Relaxed structures: In4Ga3PAs6

One point defect at a time was put into In4Ga3PAs6: Ga vacancy (site 3 of 3); As-on-Ga antisite (site 3 of 3); In vacancy (site 1 of 4). The perfect cell has 28 atoms. Its lattice was held, and the atoms relaxed.

In4Ga3PAs6 (P1), relaxed in r2SCAN:
28
Lattice="-6.8992 2.0791 0.0107 0 8.3164 0 1.2736 -4.1582 -12.4497" pbc="T T T"
As 1.17 -0.001 -12.268
As 1.17 4.157 -12.268
Ga -1.297 0.001 -12.078
Ga -1.297 4.159 -12.078
As -1.966 -2.078 -10.872
As -1.966 2.08 -10.872
Ga -4.351 2.079 -10.22
Ga -4.351 6.237 -10.22
As -4.885 0 -8.959
As -4.885 4.158 -8.959
In -0.596 -2.078 -8.613
In -0.596 2.08 -8.613
As -1.183 0.001 -7.155
As -1.183 4.159 -7.155
In -3.733 0 -6.569
In -3.733 4.158 -6.569
P -4.314 2.079 -5.181
P -4.314 6.237 -5.181
In 0.058 -0.001 -4.851
In 0.058 4.158 -4.851
As -0.736 2.079 -3.488
As -0.736 6.237 -3.488
Ga -3.158 2.079 -3.106
Ga -3.158 6.237 -3.106
As -3.699 4.159 -1.828
As -3.699 8.317 -1.828
In -6.284 4.157 -1.229
In -6.284 8.315 -1.229

In4Ga3PAs6 (P1), relaxed in PBEsol:
28
Lattice="-6.8812 2.0732 0.0097 0 8.2927 0 1.2685 -4.1464 -12.4142" pbc="T T T"
As 1.167 -0.002 -12.231
As 1.167 4.145 -12.231
Ga -1.294 0.001 -12.045
Ga -1.294 4.147 -12.045
As -1.962 -2.072 -10.841
As -1.962 2.075 -10.841
Ga -4.34 2.072 -10.187
Ga -4.34 6.219 -10.187
As -4.875 0 -8.929
As -4.875 4.146 -8.929
In -0.596 -2.072 -8.591
In -0.596 2.075 -8.591
As -1.184 0.002 -7.133
As -1.184 4.148 -7.133
In -3.727 0 -6.549
In -3.727 4.146 -6.549
P -4.304 2.073 -5.171
P -4.304 6.22 -5.171
In 0.061 -0.001 -4.84
In 0.061 4.145 -4.84
As -0.733 2.072 -3.477
As -0.733 6.219 -3.477
Ga -3.154 2.073 -3.101
Ga -3.154 6.22 -3.101
As -3.69 4.147 -1.825
As -3.69 8.293 -1.825
In -6.264 4.144 -1.227
In -6.264 8.291 -1.227

A neutral Ga vacancy (site 3 of 3) in In4Ga3PAs6 (P1), 28-atom cell, relaxed in r2SCAN:
27
Lattice="-6.8992 2.0791 0.0107 0 8.3164 0 1.2736 -4.1582 -12.4497" pbc="T T T"
As 1.17 4.176 -12.288
As 0.953 0.026 -12.15
Ga -1.295 4.142 -12.054
As -1.881 1.964 -11.051
As -1.935 -2.053 -10.981
Ga -4.283 2.061 -10.332
Ga -4.304 6.24 -10.259
As -4.848 0.006 -8.977
As -4.838 4.132 -9
In -0.585 -2.066 -8.705
In -0.589 2.049 -8.719
As -1.168 -0.004 -7.173
As -1.169 4.144 -7.216
In -3.727 4.158 -6.578
In -3.727 0.001 -6.55
P -4.312 6.22 -5.151
P -4.316 2.097 -5.146
In 0.042 4.156 -4.872
In 0.043 0.011 -4.831
As -0.767 2.099 -3.452
As -0.742 6.228 -3.461
Ga -3.206 2.147 -3.013
Ga -3.169 6.203 -3.033
As -3.709 8.319 -1.813
As -3.685 4.192 -1.605
In -6.31 4.267 -1.17
In -6.295 8.249 -1.17

A neutral Ga vacancy (site 3 of 3) in In4Ga3PAs6 (P1), 28-atom cell, relaxed in PBEsol:
27
Lattice="-6.8812 2.0732 0.0097 0 8.2927 0 1.2685 -4.1464 -12.4142" pbc="T T T"
As 1.158 4.167 -12.249
As 0.862 0.026 -12.102
Ga -1.309 4.126 -11.981
As -1.866 1.872 -11.094
As -1.904 -1.974 -11.001
Ga -4.273 2.04 -10.334
Ga -4.268 6.228 -10.239
As -4.81 4.112 -8.999
As -4.834 0.007 -8.949
In -0.591 -2.065 -8.702
In -0.586 2.023 -8.739
As -1.164 -0.008 -7.158
As -1.17 4.115 -7.227
In -3.722 4.143 -6.565
In -3.716 0.009 -6.517
P -4.298 2.101 -5.11
P -4.3 6.2 -5.134
In 0.039 4.142 -4.878
In 0.047 0.015 -4.816
As -0.748 6.205 -3.453
As -0.763 2.1 -3.429
Ga -3.201 2.164 -2.966
Ga -3.173 6.185 -3.008
As -3.705 8.301 -1.789
As -3.635 4.206 -1.495
In -6.28 4.271 -1.157
In -6.288 8.213 -1.16

A neutral As-on-Ga antisite (site 3 of 3) in In4Ga3PAs6 (P1), 28-atom cell, relaxed in r2SCAN:
28
Lattice="-6.8992 2.0791 0.0107 0 8.3164 0 1.2736 -4.1582 -12.4497" pbc="T T T"
As -5.59 2.076 -12.259
As 1.165 4.15 -12.264
As -1.291 0.006 -12.089
Ga -1.296 4.162 -12.092
As -1.999 -2.164 -10.826
As -1.964 2.185 -10.792
Ga -4.326 2.099 -10.175
Ga -4.38 6.225 -10.209
As -4.888 0 -8.973
As -4.895 4.165 -8.929
In -0.591 -2.083 -8.597
In -0.585 2.095 -8.559
As -1.195 -0.005 -7.153
As -1.182 4.174 -7.118
In -3.746 -0.008 -6.592
In -3.731 4.162 -6.554
P -4.33 2.064 -5.214
P -4.317 6.247 -5.192
In 0.05 -0.007 -4.854
In 0.067 4.164 -4.831
As -0.745 2.077 -3.5
As -0.737 6.238 -3.476
Ga -3.16 2.054 -3.16
Ga -3.161 6.248 -3.129
As -3.768 4.139 -1.957
As -3.688 8.32 -1.843
In -6.303 4.132 -1.243
In -6.262 8.331 -1.239

A neutral As-on-Ga antisite (site 3 of 3) in In4Ga3PAs6 (P1), 28-atom cell, relaxed in PBEsol:
28
Lattice="-6.8812 2.0732 0.0097 0 8.2927 0 1.2685 -4.1464 -12.4142" pbc="T T T"
As -5.589 2.07 -12.218
As 1.163 4.136 -12.228
As -1.291 0.007 -12.06
Ga -1.293 4.151 -12.064
As -1.992 -2.149 -10.801
As -1.96 2.169 -10.771
Ga -4.367 6.21 -10.176
Ga -4.317 2.088 -10.139
As -4.877 -0.001 -8.939
As -4.876 4.153 -8.901
In -0.593 -2.074 -8.575
In -0.581 2.085 -8.543
As -1.193 -0.003 -7.131
As -1.18 4.159 -7.106
In -3.737 -0.007 -6.566
In -3.721 4.149 -6.533
P -4.32 2.061 -5.2
P -4.305 6.228 -5.18
In 0.053 -0.006 -4.838
In 0.07 4.151 -4.824
As -0.741 2.073 -3.491
As -0.734 6.218 -3.469
Ga -3.155 2.049 -3.15
Ga -3.156 6.231 -3.12
As -3.761 4.129 -1.946
As -3.684 8.296 -1.841
In -6.29 4.122 -1.238
In -6.249 8.304 -1.236

A neutral In vacancy (site 1 of 4) in In4Ga3PAs6 (P1), 28-atom cell, spin-polarized, relaxed in r2SCAN:
27
Lattice="-6.8992 2.0791 0.0107 0 8.3164 0 1.2736 -4.1582 -12.4497" pbc="T T T"
As 1.176 -0.005 -12.27
As 1.198 4.171 -12.25
Ga -1.3 -0.003 -12.07
Ga -1.274 4.171 -12.062
As -1.92 -2.08 -10.81
As -1.93 2.087 -10.849
Ga -4.319 2.093 -10.206
Ga -4.33 6.236 -10.167
As -4.821 0.026 -8.922
As -4.879 4.144 -8.911
In -0.567 -1.975 -8.48
In -0.608 1.981 -8.528
As -1.624 0.002 -7.108
As -1.163 4.152 -7.137
In -3.721 4.145 -6.475
P -4.32 1.944 -5.296
P -4.236 6.338 -5.245
In 0.027 -0.006 -5.014
In 0.168 4.163 -4.866
As -0.758 2.062 -3.531
As -0.724 6.25 -3.502
Ga -3.226 2.081 -3.21
Ga -3.165 6.234 -3.164
As -3.692 4.151 -1.839
As -3.664 8.321 -1.829
In -6.288 4.158 -1.276
In -6.254 8.325 -1.25

A neutral In vacancy (site 1 of 4) in In4Ga3PAs6 (P1), 28-atom cell, spin-polarized, relaxed in PBEsol:
27
Lattice="-6.8812 2.0732 0.0097 0 8.2927 0 1.2685 -4.1464 -12.4142" pbc="T T T"
As 1.176 -0.013 -12.229
As 1.201 4.167 -12.195
Ga -1.304 -0.01 -12.045
Ga -1.276 4.167 -12.016
As -1.917 -2.066 -10.756
As -1.941 2.073 -10.819
Ga -4.33 2.03 -10.134
Ga -4.338 6.284 -10.079
As -4.881 4.132 -8.894
As -4.693 0.036 -8.684
In -0.505 -1.938 -8.454
In -0.621 1.948 -8.495
As -1.736 -0.018 -7.081
As -1.176 4.15 -7.135
In -3.734 4.134 -6.463
P -4.291 1.874 -5.364
P -4.209 6.37 -5.288
In 0.04 -0.013 -5.03
In 0.179 4.159 -4.881
As -0.751 2.054 -3.552
As -0.718 6.235 -3.5
Ga -3.231 2.067 -3.248
Ga -3.168 6.222 -3.186
As -3.684 4.133 -1.867
As -3.648 8.301 -1.835
In -6.276 4.142 -1.285
In -6.234 8.307 -1.234
